Relaxed structures: WN

Films of WN with (11-20) faces were cut to different thicknesses. Each has the bulk's composition, and bare surfaces. The in-plane lattice was held at the bulk's, and all atoms relaxed.

The (11-20) surface of WN (P-6m2), 7.2 Å film, relaxed in PBE (VASP):
10
Lattice="2.9139 0 0 0 4.9665 0 0 0 18.7296" pbc="T T F"
N 0 4.121 6.56
W 1.457 2.6 6.652
N 0 1.617 7.912
W 1.457 4.936 7.85
W 1.457 2.429 9.365
N 0 4.132 9.365
N 0 1.617 10.818
W 1.457 4.936 10.879
W 1.457 2.6 12.078
N 0 4.121 12.169
